Relaxed structures: PrH3O3

Films of PrH3O3 with (0001) faces were cut to different thicknesses. Each has the bulk's composition, and bare surfaces. Indices refer to the conventional cell of the ordered crystal (P63/m). The in-plane lattice was held at the bulk's, and all atoms relaxed.

PrH3O3 (P63/m), spin-polarized, relaxed in PBE (VASP):
{"group": "P6_3/m", "cell": {"a": 6.536, "c": 3.738}, "sites": [["H", "6h", 0.1372, 0.2789, 0.75], ["O", "6h", 0.0842, 0.3941, 0.75], ["Pr", "2c", "1/3", "2/3", 0.25]]}

The (0001) surface of PrH3O3 (P63/m), 3.7 Å film, spin-polarized, relaxed in PBE (VASP):
14
Lattice="6.536 0 0 -3.268 5.6603 0 0 0 14.8692" pbc="T T F"
H -0.841 1.986 5.375
H 1.968 3.939 5.375
H -1.127 5.396 5.375
O -1.285 2.393 6.134
O 1.839 3.351 6.134
O -0.553 5.577 6.134
Pr 3.268 1.887 7.268
Pr 0 3.774 7.601
O 3.821 0.083 8.735
O 1.429 2.309 8.735
O 4.553 3.268 8.735
H 4.395 0.265 9.495
H 1.3 1.722 9.495
H 4.109 3.674 9.495

The (0001) surface of PrH3O3 (P63/m), 7.5 Å film, spin-polarized, relaxed in PBE (VASP):
28
Lattice="6.536 0 0 -3.268 5.6603 0 0 0 18.6076" pbc="T T F"
H -0.29 2.218 5.742
H 1.492 4.3 5.742
H -1.202 4.803 5.742
O -1.054 2.398 6.316
O 1.718 3.549 6.316
O -0.664 5.374 6.316
Pr 3.268 1.887 6.765
Pr 0 3.774 8.16
H 5.171 0.721 8.409
H 1.307 0.822 8.409
H 3.327 4.118 8.409
O 4.23 0.474 8.475
O 1.563 1.76 8.475
O 4.01 3.427 8.475
O -0.742 2.234 10.133
O 1.705 3.901 10.133
O -0.962 5.186 10.133
H -0.059 1.543 10.198
H 1.961 4.838 10.198
H -1.903 4.94 10.198
Pr 3.268 1.887 10.447
Pr 0 3.774 11.843
O 3.932 0.286 12.292
O 1.55 2.112 12.292
O 4.322 3.262 12.292
H 4.47 0.858 12.865
H 1.776 1.36 12.865
H 3.558 3.443 12.865
